Relaxed structures: AlBNAs

In AlBNAs, every Al atom was replaced by Ga or In. Each began in the structure of AlBNAs, and the atoms and the lattice relaxed within its symmetry.

AlBNAs (Amm2), relaxed in rev-vdW-DF2 (Quantum ESPRESSO):
{"group": "Amm2", "cell": {"a": 3.313, "b": 4.007, "c": 9.94}, "sites": [["Al", "2b", 0.5, 0, 0.6648], ["As", "2b", 0.5, 0, 0.0149], ["B", "2a", 0, 0, 0.8949], ["N", "2a", 0, 0, 0.7551]]}

AlBNAs (Amm2), relaxed in optB88-vdW (VASP):
{"group": "Amm2", "cell": {"a": 3.314, "b": 4.015, "c": 9.94}, "sites": [["Al", "2b", 0.5, 0, 0.6649], ["As", "2b", 0.5, 0, 0.0151], ["B", "2a", 0, 0, 0.8946], ["N", "2a", 0, 0, 0.7551]]}

AlBNAs (Amm2), relaxed in r2SCAN+rVV10 (VASP):
{"group": "Amm2", "cell": {"a": 3.291, "b": 3.976, "c": 9.875}, "sites": [["Al", "2b", 0.5, 0, 0.6653], ["As", "2b", 0.5, 0, 0.0149], ["B", "2a", 0, 0, 0.8949], ["N", "2a", 0, 0, 0.7547]]}

GaBNAs (Amm2), relaxed in rev-vdW-DF2 (Quantum ESPRESSO):
{"group": "Amm2", "cell": {"a": 3.34, "b": 3.993, "c": 10.029}, "sites": [["As", "2b", 0.5, 0, 0.0139], ["B", "2a", 0, 0, 0.8964], ["Ga", "2b", 0.5, 0, 0.6604], ["N", "2a", 0, 0, 0.759]]}

GaBNAs (Amm2), relaxed in optB88-vdW (VASP):
{"group": "Amm2", "cell": {"a": 3.348, "b": 4.01, "c": 10.047}, "sites": [["As", "2b", 0.5, 0, 0.0139], ["B", "2a", 0, 0, 0.8961], ["Ga", "2b", 0.5, 0, 0.6603], ["N", "2a", 0, 0, 0.7593]]}

GaBNAs (Amm2), relaxed in r2SCAN+rVV10 (VASP):
{"group": "Amm2", "cell": {"a": 3.317, "b": 3.956, "c": 9.965}, "sites": [["As", "2b", 0.5, 0, 0.014], ["B", "2a", 0, 0, 0.8965], ["Ga", "2b", 0.5, 0, 0.6606], ["N", "2a", 0, 0, 0.7587]]}

InBNAs (Amm2), relaxed in rev-vdW-DF2 (Quantum ESPRESSO):
{"group": "Amm2", "cell": {"a": 3.499, "b": 4.27, "c": 10.591}, "sites": [["As", "2b", 0.5, 0, 0.0072], ["B", "2a", 0, 0, 0.8975], ["In", "2b", 0.5, 0, 0.6564], ["N", "2a", 0, 0, 0.7687]]}

InBNAs (Amm2), relaxed in optB88-vdW (VASP):
{"group": "Amm2", "cell": {"a": 3.51, "b": 4.283, "c": 10.624}, "sites": [["As", "2b", 0.5, 0, 0.007], ["B", "2a", 0, 0, 0.8972], ["In", "2b", 0.5, 0, 0.6562], ["N", "2a", 0, 0, 0.7693]]}

InBNAs (Amm2), relaxed in r2SCAN+rVV10 (VASP):
{"group": "Amm2", "cell": {"a": 3.479, "b": 4.228, "c": 10.534}, "sites": [["As", "2b", 0.5, 0, 0.007], ["B", "2a", 0, 0, 0.8975], ["In", "2b", 0.5, 0, 0.6566], ["N", "2a", 0, 0, 0.7686]]}

GaBNAs (Amm2), held on the lattice of AlBNAs, relaxed in r2SCAN+D3(BJ) (VASP):
{"group": "Amm2", "cell": {"a": 3.286, "b": 3.968, "c": 9.859}, "sites": [["As", "2b", 0.5, 0, 0.015], ["B", "2a", 0, 0, 0.897], ["Ga", "2b", 0.5, 0, 0.6596], ["N", "2a", 0, 0, 0.7582]]}

GaBNAs (Amm2), held on the lattice of AlBNAs, relaxed in rev-vdW-DF2 (Quantum ESPRESSO):
{"group": "Amm2", "cell": {"a": 3.313, "b": 4.007, "c": 9.94}, "sites": [["As", "2b", 0.5, 0, 0.0149], ["B", "2a", 0, 0, 0.8969], ["Ga", "2b", 0.5, 0, 0.6595], ["N", "2a", 0, 0, 0.7585]]}

GaBNAs (Amm2), held on the lattice of AlBNAs, relaxed in optB88-vdW (VASP):
{"group": "Amm2", "cell": {"a": 3.314, "b": 4.015, "c": 9.939}, "sites": [["As", "2b", 0.5, 0, 0.0149], ["B", "2a", 0, 0, 0.8967], ["Ga", "2b", 0.5, 0, 0.6594], ["N", "2a", 0, 0, 0.7588]]}

GaBNAs (Amm2), held on the lattice of AlBNAs, relaxed in r2SCAN+rVV10 (VASP):
{"group": "Amm2", "cell": {"a": 3.291, "b": 3.976, "c": 9.875}, "sites": [["As", "2b", 0.5, 0, 0.015], ["B", "2a", 0, 0, 0.8969], ["Ga", "2b", 0.5, 0, 0.6596], ["N", "2a", 0, 0, 0.7582]]}
